Relaxed structures from a DFT study of Fe on C's site in SiC (F-43m); Fe relaxed off the site, like an interstitial beside a vacancy

They can include metastable forms, forms that only their symmetry keeps from distorting, and reference structures, such as a clean host or a free molecule. Many lattices were held, and may come from another functional.

A supercell with the defect (31 C, 1 Fe and 32 Si atoms, charge +2, net moment 2 μB), relaxed in r2SCAN:
64
Lattice="0 8.7081 0 -8.7081 0 0 0 0 8.7081" pbc="T T T"
Si -4.322 0.007 0.007
Si -6.538 6.499 0.007
Fe -7.024 0.493 0.493
C -3.264 1.093 1.093
C -1.06 3.237 1.066
C -5.4 3.323 1.11
C -7.624 5.441 1.093
C -3.262 5.439 1.099
C -5.455 7.632 1.091
C -1.146 7.577 1.11
Si -8.647 2.116 2.116
Si -4.339 2.18 2.181
Si -2.157 4.334 2.178
Si -6.528 4.37 2.19
Si -4.342 6.519 2.2
Si -0.004 6.515 2.181
Si -2.193 8.705 2.19
Si -6.401 8.577 2.45
C -1.06 1.066 3.237
C -7.597 3.237 3.237
C -5.4 1.109 3.323
C -3.254 3.26 3.261
C -5.44 5.444 3.276
C -1.083 5.431 3.261
C -7.641 7.577 3.323
C -3.267 7.617 3.276
Si -2.157 2.178 4.334
Si -0.001 4.334 4.334
Si -6.528 2.19 4.37
Si -4.339 4.351 4.352
Si -6.523 6.501 4.388
Si -2.174 6.516 4.352
Si -4.324 8.7 4.388
Si -0.013 8.705 4.37
C -7.624 1.093 5.441
C -3.262 1.099 5.439
C -5.44 3.276 5.444
C -1.083 3.26 5.431
C -7.63 5.439 5.439
C -3.264 5.441 5.441
C -1.099 7.617 5.444
C -5.442 7.619 5.451
Si -6.538 0.007 6.499
Si -4.342 2.2 6.519
Si -0.004 2.18 6.516
Si -6.523 4.388 6.501
Si -2.174 4.351 6.516
Si -4.351 6.528 6.529
Si -0.023 6.519 6.519
Si -2.211 8.7 6.501
C -5.455 1.09 7.632
C -1.146 1.109 7.577
C -7.641 3.323 7.577
C -3.267 3.276 7.618
C -1.099 5.444 7.617
C -5.442 5.451 7.619
C -7.622 7.632 7.632
C -3.274 7.619 7.619
Si -6.401 2.45 8.578
Si -0.273 8.577 8.578
Si -2.193 2.19 8.705
Si -4.324 4.388 8.7
Si -0.013 4.37 8.705
Si -2.211 6.501 8.7

A supercell with the defect (107 C, 1 Fe and 108 Si atoms, charge +2, net moment 2 μB), relaxed in r2SCAN:
216
Lattice="0 13.0622 0 -13.0622 0 0 0 0 13.0622" pbc="T T T"
Si -8.67 0.01 0.009
Si -4.363 -0.001 -0.001
Si -6.522 2.186 0
Si -10.884 6.54 -0.001
Si -6.522 6.543 -0.001
Si -8.708 8.707 0.003
Si -4.366 8.7 -0.001
Si -0.009 8.699 0
Si -10.894 10.847 0.009
Si -6.53 10.885 0.003
Fe -11.386 0.5 0.501
C -7.615 1.096 1.096
C -3.27 1.086 1.086
C -1.057 3.234 1.061
C -9.747 3.329 1.107
C -5.442 3.269 1.09
C -11.971 5.447 1.086
C -3.256 5.433 1.087
C -7.602 5.463 1.095
C -9.797 7.623 1.091
C -5.442 7.618 1.092
C -1.092 7.618 1.09
C -11.981 9.792 1.096
C -7.625 9.802 1.092
C -3.286 9.779 1.095
C -1.152 11.923 1.107
C -9.813 11.99 1.091
C -5.446 11.974 1.091
Si -13.002 2.118 2.117
Si -6.522 0 2.186
Si -8.686 2.186 2.185
Si -4.356 2.178 2.178
Si -2.161 4.338 2.172
Si -10.879 4.381 2.187
Si -6.522 4.36 2.181
Si -8.703 6.539 2.183
Si -4.348 6.525 2.179
Si -0.001 6.533 2.178
Si -10.885 8.699 2.186
Si -6.528 8.705 2.185
Si -2.183 8.7 2.181
Si -8.694 10.871 2.204
Si -4.362 10.88 2.183
Si -0.008 10.863 2.186
Si -2.204 13.056 2.187
Si -10.751 12.928 2.458
C -1.057 1.061 3.234
C -11.946 3.234 3.234
C -9.746 1.107 3.329
C -5.442 1.09 3.269
C -7.615 3.271 3.271
C -3.254 3.256 3.257
C -5.436 5.44 3.267
C -1.08 5.431 3.257
C -9.792 5.451 3.272
C -11.975 7.618 3.269
C -7.616 7.62 3.271
C -3.263 7.613 3.267
C -9.798 9.792 3.275
C -5.443 9.793 3.271
C -1.094 9.792 3.271
C -11.992 11.923 3.329
C -7.615 11.974 3.275
C -3.274 11.969 3.272
Si -2.161 2.172 4.338
Si -13.058 4.338 4.338
Si -4.356 -0.001 4.36
Si -10.879 2.187 4.381
Si -6.522 2.182 4.36
Si -8.704 4.361 4.36
Si -4.345 4.351 4.351
Si -10.884 6.534 4.36
Si -6.525 6.529 4.357
Si -2.174 6.522 4.351
Si -8.7 8.701 4.365
Si -4.352 8.702 4.357
Si -0.004 8.7 4.36
Si -10.876 10.84 4.405
Si -6.524 10.877 4.364
Si -2.184 10.881 4.361
Si -8.663 13.052 4.406
Si -0.01 13.056 4.381
C -11.971 1.086 5.447
C -3.256 1.087 5.433
C -5.436 3.267 5.44
C -1.08 3.256 5.431
C -11.972 5.433 5.433
C -7.616 5.444 5.444
C -3.261 5.438 5.438
C -9.797 7.62 5.448
C -5.441 7.617 5.444
C -1.09 7.613 5.441
C -7.619 9.795 5.449
C -3.267 9.793 5.445
C -5.443 11.973 5.448
C -7.602 1.095 5.463
C -9.792 3.272 5.451
C -11.98 9.779 5.463
C -9.792 11.968 5.455
C -1.095 11.969 5.451
Si -10.884 -0.001 6.54
Si -2.183 -0.001 6.533
Si -8.703 2.183 6.539
Si -4.348 2.179 6.525
Si -0.001 2.178 6.533
Si -10.884 4.36 6.534
Si -6.525 4.357 6.529
Si -2.174 4.351 6.522
Si -8.703 6.533 6.533
Si -4.351 6.528 6.528
Si -0.002 6.525 6.525
Si -10.884 8.7 6.543
Si -6.528 8.705 6.534
Si -2.18 8.702 6.529
Si -8.702 10.879 6.545
Si -4.356 10.88 6.533
Si -0.006 10.88 6.539
Si -6.522 13.061 6.543
C -9.797 1.091 7.623
C -5.442 1.093 7.619
C -1.092 1.09 7.619
C -11.975 3.269 7.619
C -7.616 3.271 7.62
C -3.263 3.267 7.613
C -9.796 5.448 7.62
C -5.441 5.444 7.618
C -1.09 5.44 7.613
C -11.977 7.618 7.619
C -7.62 7.622 7.622
C -3.267 7.617 7.618
C -9.799 9.797 7.627
C -5.445 9.796 7.622
C -1.094 9.793 7.62
C -11.977 11.974 7.623
C -7.62 11.976 7.627
C -3.271 11.973 7.62
Si -8.707 0.004 8.707
Si -0.009 0 8.699
Si -10.885 2.186 8.699
Si -6.528 2.185 8.705
Si -2.183 2.182 8.699
Si -8.7 4.365 8.701
Si -4.352 4.357 8.702
Si -0.004 4.36 8.7
Si -10.884 6.543 8.699
Si -6.528 6.535 8.705
Si -2.18 6.529 8.702
Si -8.706 8.71 8.71
Si -4.357 8.705 8.705
Si -0.007 8.705 8.705
Si -10.888 10.885 8.707
Si -6.533 10.883 8.71
Si -2.187 10.877 8.701
Si -4.366 13.061 8.699
C -11.981 1.096 9.792
C -7.626 1.093 9.803
C -3.286 1.095 9.779
C -9.797 3.274 9.793
C -5.443 3.271 9.793
C -1.094 3.271 9.792
C -7.618 5.449 9.796
C -3.267 5.444 9.793
C -11.98 5.463 9.779
C -9.799 7.627 9.797
C -5.445 7.622 9.797
C -1.094 7.62 9.793
C -11.978 9.802 9.802
C -7.624 9.801 9.801
C -3.272 9.795 9.796
C -9.8 11.977 9.801
C -5.45 11.976 9.797
C -1.098 11.974 9.792
Si -10.894 0.01 10.847
Si -10.875 4.406 10.84
Si -2.228 13.052 10.84
Si -6.53 0.004 10.884
Si -8.694 2.204 10.871
Si -4.362 2.183 10.88
Si -0.008 2.186 10.863
Si -6.524 4.365 10.877
Si -2.183 4.361 10.881
Si -8.701 6.545 10.878
Si -4.356 6.533 10.881
Si -0.006 6.539 10.88
Si -10.888 8.707 10.885
Si -6.533 8.71 10.883
Si -2.187 8.701 10.877
Si -8.709 10.887 10.886
Si -4.368 10.879 10.879
Si -0.027 10.871 10.871
C -1.152 1.107 11.923
C -11.992 3.329 11.924
C -9.814 1.092 11.991
C -5.446 1.091 11.974
C -7.616 3.274 11.974
C -3.274 3.272 11.969
C -5.443 5.448 11.974
C -9.791 5.455 11.968
C -1.095 5.451 11.969
C -11.977 7.623 11.974
C -7.62 7.627 11.976
C -3.271 7.62 11.974
C -9.8 9.801 11.977
C -5.45 9.797 11.976
C -1.098 9.792 11.975
C -11.977 11.99 11.99
C -7.624 11.977 11.977
C -3.278 11.968 11.969
Si -10.752 2.457 12.929
Si -0.281 12.928 12.928
Si -2.204 2.187 13.056
Si -8.663 4.406 13.052
Si -4.357 4.36 13.061
Si -0.01 4.381 13.056
Si -2.183 6.534 13.061
Si -2.228 10.84 13.053

A supercell with the defect (31 C, 1 Fe and 32 Si atoms, charge +2, net moment 2 μB), relaxed in HSE06 with r2SCAN's correction to the forces for the k-mesh:
64
Lattice="0 8.6873 0 -8.6873 0 0 0 0 8.6873" pbc="T T T"
Si -4.314 0.011 0.009
Si -6.525 6.488 0.009
Fe -7.007 0.493 0.492
C -3.259 1.091 1.093
C -1.058 3.228 1.067
C -5.389 3.316 1.111
C -7.609 5.429 1.093
C -3.256 5.426 1.101
C -5.446 7.616 1.094
C -1.146 7.559 1.111
Si -8.625 2.111 2.11
Si -2.189 0 2.186
Si -4.329 2.178 2.176
Si -2.152 4.325 2.173
Si -6.514 4.362 2.186
Si -4.333 6.507 2.196
Si -0.005 6.502 2.177
Si -6.382 8.554 2.45
C -1.059 1.065 3.23
C -7.583 3.228 3.23
C -5.391 1.109 3.316
C -3.249 3.253 3.256
C -5.431 5.433 3.272
C -1.084 5.419 3.256
C -7.627 7.559 3.318
C -3.263 7.601 3.272
Si -2.152 2.175 4.324
Si -4.33 4.344 4.342
Si -0.002 4.325 4.324
Si -2.171 6.504 4.342
Si -0.014 0 4.361
Si -6.514 2.188 4.36
Si -6.509 6.488 4.38
Si -4.314 8.683 4.379
C -7.609 1.091 5.431
C -3.256 1.098 5.428
C -5.43 3.27 5.434
C -1.084 3.253 5.421
C -7.616 5.427 5.428
C -3.26 5.43 5.432
C -5.433 7.603 5.442
C -1.1 7.601 5.435
Si -6.525 0.011 6.486
Si -4.332 2.197 6.504
Si -0.005 2.178 6.501
Si -2.17 4.344 6.502
Si -6.509 4.382 6.485
Si -4.342 6.516 6.514
Si -0.024 6.507 6.505
Si -2.207 8.683 6.486
C -5.444 1.093 7.616
C -1.144 1.109 7.563
C -7.626 3.316 7.561
C -3.262 3.27 7.602
C -5.432 5.44 7.604
C -1.1 5.433 7.603
C -7.61 7.616 7.618
C -3.27 7.603 7.605
Si -6.379 2.454 8.551
Si -0.278 8.554 8.554
Si -2.188 2.188 8.686
Si -4.313 4.382 8.681
Si -0.014 4.362 8.686
Si -2.208 6.488 8.681

A supercell with the defect (31 C, 1 Fe and 32 Si atoms, charge +2, net moment 2 μB), relaxed in PBEsol with r2SCAN's correction to the forces for the k-mesh:
64
Lattice="0 8.7165 0 -8.7165 0 0 0 0 8.7165" pbc="T T T"
Si -2.196 2.187 0
Si -0.015 4.388 -0.001
Si -6.54 6.458 0.003
Si -2.197 6.531 -0.001
Si -4.275 8.708 0.025
Fe -6.705 0.226 0.168
C -3.268 1.106 1.11
C -5.432 3.321 1.117
C -1.083 3.262 1.076
C -7.645 5.449 1.108
C -3.271 5.453 1.1
C -5.432 7.59 1.081
C -1.131 7.615 1.111
Si -4.368 2.186 2.189
Si -6.537 4.388 2.194
Si -2.186 4.367 2.197
Si -4.356 6.528 2.208
Si -0.007 6.549 2.186
Si -2.2 8.714 2.193
Si -0.075 2.255 2.254
Si -6.5 8.666 2.317
C -5.445 1.101 3.304
C -1.085 1.076 3.264
C -7.613 3.262 3.262
C -3.274 3.269 3.273
C -5.454 5.452 3.289
C -1.093 5.45 3.272
C -7.649 7.615 3.31
C -3.278 7.631 3.282
Si -4.348 0.003 4.373
Si -6.537 2.187 4.375
Si -2.187 2.194 4.366
Si -4.357 4.362 4.366
Si -0.018 4.367 4.366
Si -6.537 6.531 4.376
Si -2.185 6.537 4.364
Si -0.014 8.714 4.379
C -7.648 1.106 5.448
C -5.442 7.625 5.447
C -3.273 1.094 5.452
C -5.456 3.273 5.453
C -1.094 3.269 5.453
C -3.274 5.449 5.453
C -7.638 5.453 5.45
C -1.103 7.631 5.457
Si -2.194 0.003 6.527
Si -4.349 2.204 6.528
Si -0.01 2.186 6.547
Si -6.534 4.381 6.518
Si -2.187 4.362 6.536
Si -4.357 6.538 6.536
Si -0.029 6.528 6.536
Si -6.562 8.708 6.454
C -5.442 1.089 7.622
C -1.125 1.101 7.624
C -7.654 3.321 7.611
C -3.274 3.273 7.635
C -5.441 5.44 7.62
C -1.11 5.452 7.633
C -7.619 7.59 7.611
C -3.267 7.625 7.621
Si -6.481 2.381 8.66
Si -4.339 4.381 8.713
Si -0.138 8.666 8.679

A supercell with the defect (31 C, 1 Fe and 32 Si atoms, charge +2, net moment 2 μB), relaxed in PBEsol with r2SCAN's correction to the forces for the k-mesh:
64
Lattice="0 8.7165 0 -8.7165 0 0 0 0 8.7165" pbc="T T T"
Si -4.314 0.008 0.006
Si -6.543 6.495 0.006
Fe -6.911 0.372 0.374
C -3.271 1.098 1.099
C -1.064 3.241 1.073
C -5.414 3.326 1.117
C -7.637 5.448 1.099
C -3.27 5.448 1.105
C -5.462 7.64 1.092
C -1.149 7.591 1.117
Si -8.672 2.136 2.134
Si -2.198 0.001 2.194
Si -4.352 2.187 2.185
Si -2.164 4.345 2.185
Si -6.536 4.379 2.194
Si -4.354 6.535 2.205
Si -0.006 6.533 2.185
Si -6.437 8.618 2.426
C -1.064 1.071 3.243
C -7.611 3.241 3.243
C -5.414 1.115 3.328
C -3.263 3.266 3.268
C -1.088 5.44 3.268
C -5.451 5.453 3.283
C -7.655 7.591 3.328
C -3.276 7.629 3.283
Si -2.164 2.187 4.343
Si -0.006 4.345 4.343
Si -0.015 0.001 4.377
Si -6.536 2.196 4.377
Si -4.347 4.36 4.358
Si -6.534 6.515 4.389
Si -2.179 6.528 4.358
Si -4.334 8.715 4.389
C -3.27 1.103 5.45
C -1.088 3.266 5.442
C -7.642 5.448 5.45
C -3.271 5.448 5.45
C -7.637 1.098 5.45
C -5.451 3.281 5.455
C -5.448 7.625 5.457
C -1.104 7.629 5.455
Si -6.543 0.008 6.493
Si -4.354 2.206 6.533
Si -0.006 2.187 6.531
Si -6.534 4.391 6.514
Si -2.179 4.36 6.526
Si -4.355 6.536 6.535
Si -0.025 6.535 6.533
Si -2.21 8.715 6.514
C -5.462 1.09 7.641
C -1.149 1.115 7.593
C -7.655 3.326 7.593
C -3.276 3.281 7.63
C -5.448 5.455 7.627
C -1.104 5.453 7.63
C -7.629 7.64 7.641
C -3.278 7.625 7.627
Si -6.437 2.428 8.616
Si -0.247 8.618 8.616
Si -2.198 2.196 8.715
Si -4.334 4.391 8.713
Si -0.015 4.379 8.715
Si -2.21 6.515 8.713
